Sr2MoVO6 (Fmm2)

The starting structure is Materials Project mp-1282190.

Method
VASP relaxed the atoms and the lattice in PBE+U, with PBE PAW potentials (O, V_pv, Sr_sv, Mo_pv), a 520 eV cutoff, Gaussian smearing of 0.05 eV, U = 3.25 eV on V d, U = 4.38 eV on Mo d and 4×4×4 k-points along the computed cell's own vectors. r2SCAN was run once at that geometry, with no U, from the same starting spins. The spins are collinear and spin–orbit coupling is left out, so no moment has an orbital part. An atom's moment is the part within a sphere round it, so the atoms' moments needn't add up to the cell's. In a test, such moments on V to Ni lay typically 0.2 to 0.4 μB from measured ordered moments. In a test, a search of spin orders like the one below ended with antiparallel spins for three in four known antiferromagnets, and with parallel ones for seven in eight ferromagnets.

Computing times, on virtual CPUs of a shared Intel Xeon server
Method | k-points | Work | Runs | Total CPU time
PBE+U (VASP) | 4×4×4 | 1 cell of 20 atoms, relaxed | 7 | 5.9 h
r2SCAN (VASP) | 4×4×4 | 1 cell of 20 atoms, fixed geometry | 1 | 2.5 h
A total includes any relaxation, mostly from another method's geometry, and further runs for band edges, spin states, other properties or references, whose cells and meshes can differ.

A machine-learned potential finds that the relaxed structure, once disturbed, distorts and gains about 13 meV per atom or more. The PBE+U formation energy is against the pure elements, each relaxed by the same method but with no U on V or Mo. It includes the fitted corrections of Wang et al. (2021) that the Materials Project uses: −0.687 eV for each O, −1.700 eV for each V and −3.202 eV for each Mo. In a test on known compounds, such values lay typically 0.05 eV per atom from measured enthalpies, and over 0.18 in one case of ten. It doesn't show whether the crystal is stable against other compounds.

Structure
The crystal is orthorhombic (Fmm2). Its 20-atom cell in fractional coordinates:
a, b, c = 8.971, 8.959, 5.639 Å; α, β, γ = 71.78°, 71.55°, 36.66°
O 0.3749 0.3749 0.6251
O 0.875 0.875 0.125
O 0.1249 0.1249 0.8751
O 0.625 0.625 0.375
O 0.7619 0.2376 0.2381
O 0.2376 0.7619 0.7624
O 0.2506 0.7495 0.2505
O 0.7495 0.2506 0.7494
O 0.5104 0.9898 0.4896
O 0.9898 0.5104 0.0102
O 0.0001 0.4997 0.5003
O 0.4997 0.0001 0.9999
V 0.5 0.5 0.5
V 0 0 0
Sr 0.3844 0.3844 0.1156
Sr 0.8844 0.8844 0.6156
Sr 0.1154 0.1154 0.3846
Sr 0.6154 0.6154 0.8846
Mo 0.25 0.25 0.75
Mo 0.75 0.75 0.25

Spin moments in μB, in the same order of atoms:
PBE+U: −0.03 −0.03 −0.02 −0.04 −0.04 −0.04 −0.01 −0.01 0.02 0.02 −0.01 −0.01 1.76 1.03 0.00 0.00 0.00 0.00 −1.73 −0.97
r2SCAN: −0.06 −0.04 −0.05 −0.05 −0.04 −0.04 −0.01 −0.01 0.02 0.02 0.01 0.01 1.54 1.02 0.00 0.00 0.00 0.00 −1.08 −0.64

Results
Property | Method and value
Net spin moment of the 20-atom cell | PBE+U gives 0.00 μB, r2SCAN gives 0.63 μB
Formation energy | PBE+U gives −2.775 eV/atom
Volume | PBE+U gives 12.77 Å³ per atom

In PBE+U the state given has antiparallel spins that cancel, and a gap at the computed k-points. Its spins started with sizes of 3 μB on V and 1 μB on Mo. The crystal was first relaxed from a start with parallel spins, and two other patterns of signs were then tried at that geometry. The lower lay 36 meV per atom of Mo or V below the first state, so it was relaxed in its turn and is the one given. The first had parallel spins, with a net moment of 6.00 μB for this cell. An order that wasn't tried may lie lower. The relaxation kept the symmetry of the atoms and their starting spins. Any distortions of under 0.02 Å were then averaged out. r2SCAN reached another spin state than PBE+U did.